Relaxed structures: BaFI

A uniaxial stress strained BaFI along [110]. Positive strain is tensile. The atoms and the rest of the lattice relaxed, so that the only stress is the imposed one.

BaFI (P4/nmm), relaxed in PBE (our DFT code):
{"group": "P4/nmm", "origin": 2, "cell": {"a": 4.636, "c": 8.477}, "sites": [["Ba", "2c", 0.25, 0.25, 0.8348], ["F", "2a", 0.25, 0.75, 0], ["I", "2c", 0.25, 0.25, 0.3435]]}

BaFI (P4/nmm), relaxed in PBE+D3(BJ) (SIESTA):
{"group": "P4/nmm", "origin": 2, "cell": {"a": 4.653, "c": 7.984}, "sites": [["Ba", "2c", 0.25, 0.25, 0.827], ["F", "2a", 0.25, 0.75, 0], ["I", "2c", 0.25, 0.25, 0.3527]]}

BaFI (P4/nmm), -0.75% uniaxial strain along [110], relaxed in PBE (our DFT code):
{"group": "Cmme", "cell": {"a": 6.508, "b": 6.54, "c": 8.604}, "sites": [["Ba", "4g", 0, 0.25, 0.8359], ["F", "4a", 0.25, 0, 0], ["I", "4g", 0, 0.25, 0.3421]]}

BaFI (P4/nmm), -0.75% uniaxial strain along [110], relaxed in PBEsol (VASP):
{"group": "Cmme", "cell": {"a": 6.45, "b": 6.496, "c": 7.934}, "sites": [["Ba", "4g", 0, 0.25, 0.8291], ["F", "4a", 0.25, 0, 0], ["I", "4g", 0, 0.25, 0.3513]]}

BaFI (P4/nmm), -0.75% uniaxial strain along [110], relaxed in r2SCAN (our DFT code):
{"group": "Cmme", "cell": {"a": 6.557, "b": 6.601, "c": 8.135}, "sites": [["Ba", "4g", 0, 0.25, 0.8331], ["F", "4a", 0.25, 0, 0], ["I", "4g", 0, 0.25, 0.345]]}

BaFI (P4/nmm), -0.75% uniaxial strain along [110], relaxed in PBE+D3(BJ) (SIESTA):
{"group": "Cmme", "cell": {"a": 6.53, "b": 6.576, "c": 8.035}, "sites": [["Ba", "4g", 0, 0.25, 0.8268], ["F", "4a", 0.25, 0, 0], ["I", "4g", 0, 0.25, 0.3531]]}

BaFI (P4/nmm), -1.5% uniaxial strain along [110], relaxed in PBE (our DFT code):
{"group": "Cmme", "cell": {"a": 6.459, "b": 6.521, "c": 8.769}, "sites": [["Ba", "4g", 0, 0.25, 0.8377], ["F", "4a", 0.25, 0, 0], ["I", "4g", 0, 0.25, 0.3397]]}

BaFI (P4/nmm), -1.5% uniaxial strain along [110], relaxed in PBEsol (VASP) (doubtful: it relaxed to a cell whose proportions differ from the given one's by over 8%):
{"group": "Cmme", "cell": {"a": 6.402, "b": 6.491, "c": 7.991}, "sites": [["Ba", "4g", 0, 0.25, 0.829], ["F", "4a", 0.25, 0, 0], ["I", "4g", 0, 0.25, 0.3517]]}

BaFI (P4/nmm), -1.5% uniaxial strain along [110], relaxed in r2SCAN (our DFT code):
{"group": "Cmme", "cell": {"a": 6.507, "b": 6.594, "c": 8.203}, "sites": [["Ba", "4g", 0, 0.25, 0.8333], ["F", "4a", 0.25, 0, 0], ["I", "4g", 0, 0.25, 0.345]]}

BaFI (P4/nmm), -1.5% uniaxial strain along [110], relaxed in PBE+D3(BJ) (SIESTA) (doubtful: it relaxed to a cell whose proportions differ from the given one's by over 8%):
{"group": "Cmme", "cell": {"a": 6.481, "b": 6.572, "c": 8.089}, "sites": [["Ba", "4g", 0, 0.25, 0.8268], ["F", "4a", 0.25, 0, 0], ["I", "4g", 0, 0.25, 0.3536]]}

BaFI (P4/nmm), -2.25% uniaxial strain along [110], relaxed in PBE (our DFT code):
{"group": "Cmme", "cell": {"a": 6.41, "b": 6.493, "c": 8.99}, "sites": [["Ba", "4g", 0, 0.25, 0.8403], ["F", "4a", 0.25, 0, 0], ["I", "4g", 0, 0.25, 0.336]]}

BaFI (P4/nmm), -2.25% uniaxial strain along [110], relaxed in PBEsol (VASP) (doubtful: it relaxed to a cell whose proportions differ from the given one's by over 8%):
{"group": "Cmme", "cell": {"a": 6.353, "b": 6.484, "c": 8.052}, "sites": [["Ba", "4g", 0, 0.25, 0.829], ["F", "4a", 0.25, 0, 0], ["I", "4g", 0, 0.25, 0.3521]]}

BaFI (P4/nmm), -2.25% uniaxial strain along [110], relaxed in r2SCAN (our DFT code) (doubtful: it relaxed to a cell whose proportions differ from the given one's by over 8%):
{"group": "Cmme", "cell": {"a": 6.458, "b": 6.586, "c": 8.28}, "sites": [["Ba", "4g", 0, 0.25, 0.8336], ["F", "4a", 0.25, 0, 0], ["I", "4g", 0, 0.25, 0.3449]]}

BaFI (P4/nmm), -2.25% uniaxial strain along [110], relaxed in PBE+D3(BJ) (SIESTA) (doubtful: it relaxed to a cell whose proportions differ from the given one's by over 8%):
{"group": "Cmme", "cell": {"a": 6.431, "b": 6.566, "c": 8.142}, "sites": [["Ba", "4g", 0, 0.25, 0.8266], ["F", "4a", 0.25, 0, 0], ["I", "4g", 0, 0.25, 0.3543]]}

BaFI (P4/nmm), -2.25% uniaxial strain along [110], other dimensions held, relaxed in PBE (our DFT code):
{"group": "Cmme", "cell": {"a": 6.41, "b": 6.558, "c": 8.472}, "sites": [["Ba", "4g", 0, 0.25, 0.8326], ["F", "4a", 0.25, 0, 0], ["I", "4g", 0, 0.25, 0.347]]}

BaFI (P4/nmm), -2.25% uniaxial strain along [110], other dimensions held, relaxed in PBEsol (VASP):
{"group": "Cmme", "cell": {"a": 6.353, "b": 6.499, "c": 7.884}, "sites": [["Ba", "4g", 0, 0.25, 0.8275], ["F", "4a", 0.25, 0, 0], ["I", "4g", 0, 0.25, 0.3534]]}

BaFI (P4/nmm), -2.25% uniaxial strain along [110], other dimensions held, relaxed in r2SCAN (our DFT code):
{"group": "Cmme", "cell": {"a": 6.458, "b": 6.606, "c": 8.074}, "sites": [["Ba", "4g", 0, 0.25, 0.8311], ["F", "4a", 0.25, 0, 0], ["I", "4g", 0, 0.25, 0.3475]]}

BaFI (P4/nmm), -2.25% uniaxial strain along [110], other dimensions held, relaxed in PBE+D3(BJ) (SIESTA):
{"group": "Cmme", "cell": {"a": 6.431, "b": 6.579, "c": 7.989}, "sites": [["Ba", "4g", 0, 0.25, 0.8256], ["F", "4a", 0.25, 0, 0], ["I", "4g", 0, 0.25, 0.3546]]}
